Relaxed structures: Si4Ge3Sn

Biaxial strain was applied to Si4Ge3Sn in the (001) plane. Positive strain is tensile. Indices refer to the conventional cell of the ordered crystal (Cm). The atoms and the rest of the lattice relaxed, so that the only stress is the imposed one.

Si4Ge3Sn (Cm), relaxed in PBEsol:
{"group": "Cm", "cell": {"a": 14.311, "b": 4.004, "c": 6.534, "beta": 95.32}, "sites": [["Ge", "2a", 0.0465, 0, 0.8457], ["Ge", "2a", 0.4393, 0.5, 0.1155], ["Ge", "2a", 0.4444, 0, 0.344], ["Si", "2a", 0.0648, 0.5, 0.6398], ["Si", "2a", 0.2328, 0.5, 0.5967], ["Si", "2a", 0.2804, 0, 0.4427], ["Si", "2a", 0.2869, 0.5, 0.9407], ["Sn", "2a", 0.2049, 0, 0.0749]]}

Si4Ge3Sn (Cm), relaxed in HSEsol:
{"group": "Cm", "cell": {"a": 14.266, "b": 3.981, "c": 6.506, "beta": 95.5}, "sites": [["Ge", "2a", 0.0472, 0, 0.8487], ["Ge", "2a", 0.4396, 0.5, 0.1158], ["Ge", "2a", 0.4438, 0, 0.344], ["Si", "2a", 0.0642, 0.5, 0.6411], ["Si", "2a", 0.2323, 0.5, 0.5963], ["Si", "2a", 0.2796, 0, 0.4411], ["Si", "2a", 0.2874, 0.5, 0.9401], ["Sn", "2a", 0.2059, 0, 0.073]]}

Si4Ge3Sn (Cm), relaxed in HSE06:
{"group": "Cm", "cell": {"a": 14.382, "b": 4.009, "c": 6.551, "beta": 95.59}, "sites": [["Ge", "2a", 0.0477, 0, 0.8493], ["Ge", "2a", 0.4393, 0.5, 0.1151], ["Ge", "2a", 0.4433, 0, 0.3446], ["Si", "2a", 0.0643, 0.5, 0.6415], ["Si", "2a", 0.2321, 0.5, 0.5963], ["Si", "2a", 0.2792, 0, 0.4414], ["Si", "2a", 0.2873, 0.5, 0.9392], ["Sn", "2a", 0.2067, 0, 0.0726]]}

Si4Ge3Sn (Cm), -1% biaxial strain in the (001) plane, relaxed in PBEsol:
{"group": "Cm", "cell": {"a": 14.168, "b": 3.964, "c": 6.573, "beta": 95.29}, "sites": [["Ge", "2a", 0.0455, 0, 0.8445], ["Ge", "2a", 0.4397, 0.5, 0.1157], ["Ge", "2a", 0.4454, 0, 0.3436], ["Si", "2a", 0.0647, 0.5, 0.6397], ["Si", "2a", 0.2335, 0.5, 0.5981], ["Si", "2a", 0.2805, 0, 0.4416], ["Si", "2a", 0.287, 0.5, 0.9405], ["Sn", "2a", 0.2038, 0, 0.0763]]}

Si4Ge3Sn (Cm), -1% biaxial strain in the (001) plane, relaxed in r2SCAN:
{"group": "Cm", "cell": {"a": 14.218, "b": 3.968, "c": 6.592, "beta": 95.43}, "sites": [["Ge", "2a", 0.0462, 0, 0.8467], ["Ge", "2a", 0.4397, 0.5, 0.115], ["Ge", "2a", 0.4448, 0, 0.3434], ["Si", "2a", 0.064, 0.5, 0.6405], ["Si", "2a", 0.2332, 0.5, 0.5982], ["Si", "2a", 0.2799, 0, 0.4412], ["Si", "2a", 0.2874, 0.5, 0.9397], ["Sn", "2a", 0.2048, 0, 0.0752]]}

Si4Ge3Sn (Cm), -1% biaxial strain in the (001) plane, relaxed in HSEsol:
{"group": "Cm", "cell": {"a": 14.123, "b": 3.941, "c": 6.543, "beta": 95.47}, "sites": [["Ge", "2a", 0.0462, 0, 0.8475], ["Ge", "2a", 0.4401, 0.5, 0.1161], ["Ge", "2a", 0.4447, 0, 0.3436], ["Si", "2a", 0.0639, 0.5, 0.641], ["Si", "2a", 0.2329, 0.5, 0.5976], ["Si", "2a", 0.2797, 0, 0.44], ["Si", "2a", 0.2875, 0.5, 0.9398], ["Sn", "2a", 0.2049, 0, 0.0743]]}

Si4Ge3Sn (Cm), -1% biaxial strain in the (001) plane, relaxed in HSE06:
{"group": "Cm", "cell": {"a": 14.239, "b": 3.969, "c": 6.586, "beta": 95.55}, "sites": [["Ge", "2a", 0.0468, 0, 0.8482], ["Ge", "2a", 0.4398, 0.5, 0.1155], ["Ge", "2a", 0.4442, 0, 0.3442], ["Si", "2a", 0.0641, 0.5, 0.6414], ["Si", "2a", 0.2326, 0.5, 0.5975], ["Si", "2a", 0.2793, 0, 0.4404], ["Si", "2a", 0.2875, 0.5, 0.939], ["Sn", "2a", 0.2058, 0, 0.0738]]}

Si4Ge3Sn (Cm), -2% biaxial strain in the (001) plane, relaxed in PBEsol:
{"group": "Cm", "cell": {"a": 14.025, "b": 3.924, "c": 6.613, "beta": 95.28}, "sites": [["Ge", "2a", 0.0443, 0, 0.8432], ["Ge", "2a", 0.4402, 0.5, 0.116], ["Ge", "2a", 0.4465, 0, 0.3431], ["Si", "2a", 0.0645, 0.5, 0.6395], ["Si", "2a", 0.2343, 0.5, 0.5995], ["Si", "2a", 0.2807, 0, 0.4405], ["Si", "2a", 0.287, 0.5, 0.9404], ["Sn", "2a", 0.2025, 0, 0.0778]]}

Si4Ge3Sn (Cm), -2% biaxial strain in the (001) plane, relaxed in r2SCAN:
{"group": "Cm", "cell": {"a": 14.074, "b": 3.928, "c": 6.628, "beta": 95.4}, "sites": [["Ge", "2a", 0.0452, 0, 0.8456], ["Ge", "2a", 0.4402, 0.5, 0.1154], ["Ge", "2a", 0.4458, 0, 0.343], ["Si", "2a", 0.0638, 0.5, 0.6405], ["Si", "2a", 0.2338, 0.5, 0.5995], ["Si", "2a", 0.28, 0, 0.4402], ["Si", "2a", 0.2875, 0.5, 0.9395], ["Sn", "2a", 0.2038, 0, 0.0764]]}

Si4Ge3Sn (Cm), -2% biaxial strain in the (001) plane, relaxed in HSEsol:
{"group": "Cm", "cell": {"a": 13.98, "b": 3.902, "c": 6.58, "beta": 95.44}, "sites": [["Ge", "2a", 0.0452, 0, 0.8463], ["Ge", "2a", 0.4405, 0.5, 0.1165], ["Ge", "2a", 0.4457, 0, 0.3433], ["Si", "2a", 0.0637, 0.5, 0.6409], ["Si", "2a", 0.2336, 0.5, 0.5989], ["Si", "2a", 0.2798, 0, 0.4389], ["Si", "2a", 0.2877, 0.5, 0.9396], ["Sn", "2a", 0.2039, 0, 0.0755]]}

Si4Ge3Sn (Cm), -2% biaxial strain in the (001) plane, relaxed in HSE06:
{"group": "Cm", "cell": {"a": 14.095, "b": 3.929, "c": 6.622, "beta": 95.52}, "sites": [["Ge", "2a", 0.0458, 0, 0.8471], ["Ge", "2a", 0.4403, 0.5, 0.1159], ["Ge", "2a", 0.4451, 0, 0.3439], ["Si", "2a", 0.0638, 0.5, 0.6413], ["Si", "2a", 0.2332, 0.5, 0.5987], ["Si", "2a", 0.2794, 0, 0.4394], ["Si", "2a", 0.2876, 0.5, 0.9387], ["Sn", "2a", 0.2048, 0, 0.0751]]}

Si4Ge3Sn (Cm), -3% biaxial strain in the (001) plane, relaxed in PBEsol:
{"group": "Cm", "cell": {"a": 13.881, "b": 3.884, "c": 6.654, "beta": 95.27}, "sites": [["Ge", "2a", 0.043, 0, 0.8416], ["Ge", "2a", 0.4406, 0.5, 0.1162], ["Ge", "2a", 0.4477, 0, 0.3427], ["Si", "2a", 0.0645, 0.5, 0.6393], ["Si", "2a", 0.2352, 0.5, 0.6011], ["Si", "2a", 0.281, 0, 0.4394], ["Si", "2a", 0.287, 0.5, 0.9404], ["Sn", "2a", 0.2011, 0, 0.0794]]}

Si4Ge3Sn (Cm), -3% biaxial strain in the (001) plane, relaxed in r2SCAN:
{"group": "Cm", "cell": {"a": 13.931, "b": 3.888, "c": 6.665, "beta": 95.37}, "sites": [["Ge", "2a", 0.0441, 0, 0.8443], ["Ge", "2a", 0.4407, 0.5, 0.1158], ["Ge", "2a", 0.4468, 0, 0.3427], ["Si", "2a", 0.0635, 0.5, 0.6403], ["Si", "2a", 0.2345, 0.5, 0.6008], ["Si", "2a", 0.2801, 0, 0.4392], ["Si", "2a", 0.2876, 0.5, 0.9392], ["Sn", "2a", 0.2027, 0, 0.0777]]}

Si4Ge3Sn (Cm), -3% biaxial strain in the (001) plane, relaxed in HSEsol:
{"group": "Cm", "cell": {"a": 13.837, "b": 3.862, "c": 6.619, "beta": 95.42}, "sites": [["Ge", "2a", 0.0441, 0, 0.8451], ["Ge", "2a", 0.441, 0.5, 0.1169], ["Ge", "2a", 0.4467, 0, 0.3429], ["Si", "2a", 0.0635, 0.5, 0.6408], ["Si", "2a", 0.2343, 0.5, 0.6003], ["Si", "2a", 0.2799, 0, 0.4379], ["Si", "2a", 0.2878, 0.5, 0.9394], ["Sn", "2a", 0.2027, 0, 0.0768]]}

Si4Ge3Sn (Cm), -3% biaxial strain in the (001) plane, relaxed in HSE06:
{"group": "Cm", "cell": {"a": 13.951, "b": 3.889, "c": 6.659, "beta": 95.49}, "sites": [["Ge", "2a", 0.0448, 0, 0.8459], ["Ge", "2a", 0.4407, 0.5, 0.1163], ["Ge", "2a", 0.4461, 0, 0.3435], ["Si", "2a", 0.0636, 0.5, 0.6411], ["Si", "2a", 0.2339, 0.5, 0.6], ["Si", "2a", 0.2795, 0, 0.4384], ["Si", "2a", 0.2877, 0.5, 0.9385], ["Sn", "2a", 0.2037, 0, 0.0763]]}

Si4Ge3Sn (Cm), -3% biaxial strain in the (001) plane, other dimensions held, relaxed in PBEsol:
{"group": "Cm", "cell": {"a": 13.882, "b": 3.884, "c": 6.532, "beta": 95.16}, "sites": [["Ge", "2a", 0.0426, 0, 0.8384], ["Ge", "2a", 0.4399, 0.5, 0.1147], ["Ge", "2a", 0.4482, 0, 0.3413], ["Si", "2a", 0.0658, 0.5, 0.6365], ["Si", "2a", 0.2359, 0.5, 0.6009], ["Si", "2a", 0.2828, 0, 0.4421], ["Si", "2a", 0.2856, 0.5, 0.9439], ["Sn", "2a", 0.1992, 0, 0.0822]]}

Si4Ge3Sn (Cm), -3% biaxial strain in the (001) plane, other dimensions held, relaxed in r2SCAN:
{"group": "Cm", "cell": {"a": 13.931, "b": 3.888, "c": 6.555, "beta": 95.31}, "sites": [["Ge", "2a", 0.0438, 0, 0.8423], ["Ge", "2a", 0.4402, 0.5, 0.115], ["Ge", "2a", 0.4469, 0, 0.3421], ["Si", "2a", 0.0644, 0.5, 0.6383], ["Si", "2a", 0.2347, 0.5, 0.6002], ["Si", "2a", 0.2814, 0, 0.4414], ["Si", "2a", 0.2869, 0.5, 0.9415], ["Sn", "2a", 0.2016, 0, 0.0792]]}

Si4Ge3Sn (Cm), -3% biaxial strain in the (001) plane, other dimensions held, relaxed in HSEsol:
{"group": "Cm", "cell": {"a": 13.838, "b": 3.862, "c": 6.505, "beta": 95.34}, "sites": [["Ge", "2a", 0.0437, 0, 0.8427], ["Ge", "2a", 0.4405, 0.5, 0.116], ["Ge", "2a", 0.447, 0, 0.3422], ["Si", "2a", 0.0645, 0.5, 0.6386], ["Si", "2a", 0.2346, 0.5, 0.5997], ["Si", "2a", 0.2814, 0, 0.4402], ["Si", "2a", 0.2869, 0.5, 0.942], ["Sn", "2a", 0.2014, 0, 0.0786]]}

Si4Ge3Sn (Cm), -3% biaxial strain in the (001) plane, other dimensions held, relaxed in HSE06:
{"group": "Cm", "cell": {"a": 13.951, "b": 3.889, "c": 6.55, "beta": 95.43}, "sites": [["Ge", "2a", 0.0444, 0, 0.8438], ["Ge", "2a", 0.4404, 0.5, 0.1157], ["Ge", "2a", 0.4462, 0, 0.3431], ["Si", "2a", 0.0645, 0.5, 0.6392], ["Si", "2a", 0.2341, 0.5, 0.5994], ["Si", "2a", 0.2807, 0, 0.4405], ["Si", "2a", 0.2871, 0.5, 0.9407], ["Sn", "2a", 0.2026, 0, 0.0776]]}
